Relaxed structures: Al5AsSb4

Hydrostatic pressure was applied to Al5AsSb4. The atoms and the lattice relaxed at each pressure.

Al5AsSb4 (Imm2), relaxed in vdW-DF2 (SIESTA):
{"group": "Imm2", "cell": {"a": 4.456, "b": 22.272, "c": 6.285}, "sites": [["Al", "2b", 0, 0.5, 0.0251], ["Al", "4d", 0, 0.0929, 0.9929], ["Al", "4d", 0, 0.2997, 0.9941], ["As", "2a", 0, 0, 0.7506], ["Sb", "4d", 0, 0.197, 0.7494], ["Sb", "4d", 0, 0.403, 0.7508]]}

Al5AsSb4 (Imm2), at 0.5 GPa, relaxed in r2SCAN (VASP):
{"group": "Imm2", "cell": {"a": 4.291, "b": 21.461, "c": 6.054}, "sites": [["Al", "2b", 0, 0.5, 0.0277], ["Al", "4d", 0, 0.0926, 0.9923], ["Al", "4d", 0, 0.2998, 0.9933], ["As", "2a", 0, 0, 0.7492], ["Sb", "4d", 0, 0.1967, 0.7499], ["Sb", "4d", 0, 0.4033, 0.7511]]}

Al5AsSb4 (Imm2), at 0.5 GPa, relaxed in PBEsol (VASP):
{"group": "Imm2", "cell": {"a": 4.284, "b": 21.416, "c": 6.039}, "sites": [["Al", "2b", 0, 0.5, 0.0277], ["Al", "4d", 0, 0.0925, 0.9927], ["Al", "4d", 0, 0.2996, 0.9931], ["As", "2a", 0, 0, 0.7483], ["Sb", "4d", 0, 0.1965, 0.7499], ["Sb", "4d", 0, 0.4033, 0.7512]]}

Al5AsSb4 (Imm2), at 0.5 GPa, relaxed in vdW-DF2 (SIESTA):
{"group": "Imm2", "cell": {"a": 4.439, "b": 22.19, "c": 6.26}, "sites": [["Al", "2b", 0, 0.5, 0.9746], ["Al", "4d", 0, 0.0929, 0.0071], ["Al", "4d", 0, 0.2997, 0.0061], ["As", "2a", 0, 0, 0.2496], ["Sb", "4d", 0, 0.1969, 0.2506], ["Sb", "4d", 0, 0.403, 0.2491]]}

Al5AsSb4 (Imm2), at 1 GPa, relaxed in r2SCAN (VASP):
{"group": "Imm2", "cell": {"a": 4.279, "b": 21.404, "c": 6.037}, "sites": [["Al", "2b", 0, 0.5, 0.9722], ["Al", "4d", 0, 0.0925, 0.0077], ["Al", "4d", 0, 0.2997, 0.0068], ["As", "2a", 0, 0, 0.251], ["Sb", "4d", 0, 0.1966, 0.2501], ["Sb", "4d", 0, 0.4033, 0.2488]]}

Al5AsSb4 (Imm2), at 1 GPa, relaxed in PBEsol (VASP):
{"group": "Imm2", "cell": {"a": 4.272, "b": 21.357, "c": 6.021}, "sites": [["Al", "2b", 0, 0.5, 0.9721], ["Al", "4d", 0, 0.0924, 0.0073], ["Al", "4d", 0, 0.2996, 0.007], ["As", "2a", 0, 0, 0.2519], ["Sb", "4d", 0, 0.1964, 0.25], ["Sb", "4d", 0, 0.4033, 0.2487]]}

Al5AsSb4 (Imm2), at 1 GPa, relaxed in vdW-DF2 (SIESTA):
{"group": "Imm2", "cell": {"a": 4.424, "b": 22.112, "c": 6.238}, "sites": [["Al", "2b", 0, 0.5, 0.0256], ["Al", "4d", 0, 0.0929, 0.9929], ["Al", "4d", 0, 0.2997, 0.9938], ["As", "2a", 0, 0, 0.7502], ["Sb", "4d", 0, 0.1968, 0.7495], ["Sb", "4d", 0, 0.403, 0.7509]]}

Al5AsSb4 (Imm2), at 2 GPa, relaxed in r2SCAN (VASP):
{"group": "Imm2", "cell": {"a": 4.257, "b": 21.298, "c": 6.006}, "sites": [["Al", "2b", 0, 0.5, 0.0282], ["Al", "4d", 0, 0.0925, 0.9923], ["Al", "4d", 0, 0.2997, 0.993], ["As", "2a", 0, 0, 0.7486], ["Sb", "4d", 0, 0.1965, 0.75], ["Sb", "4d", 0, 0.4033, 0.7513]]}

Al5AsSb4 (Imm2), at 2 GPa, relaxed in PBEsol (VASP):
{"group": "Imm2", "cell": {"a": 4.25, "b": 21.247, "c": 5.989}, "sites": [["Al", "2b", 0, 0.5, 0.0282], ["Al", "4d", 0, 0.0923, 0.9928], ["Al", "4d", 0, 0.2995, 0.9928], ["As", "2a", 0, 0, 0.7477], ["Sb", "4d", 0, 0.1963, 0.7501], ["Sb", "4d", 0, 0.4033, 0.7514]]}

Al5AsSb4 (Imm2), at 2 GPa, relaxed in vdW-DF2 (SIESTA):
{"group": "Imm2", "cell": {"a": 4.394, "b": 21.968, "c": 6.196}, "sites": [["Al", "2b", 0, 0.5, 0.0259], ["Al", "4d", 0, 0.0928, 0.9929], ["Al", "4d", 0, 0.2996, 0.9937], ["As", "2a", 0, 0, 0.7498], ["Sb", "4d", 0, 0.1968, 0.7496], ["Sb", "4d", 0, 0.403, 0.751]]}
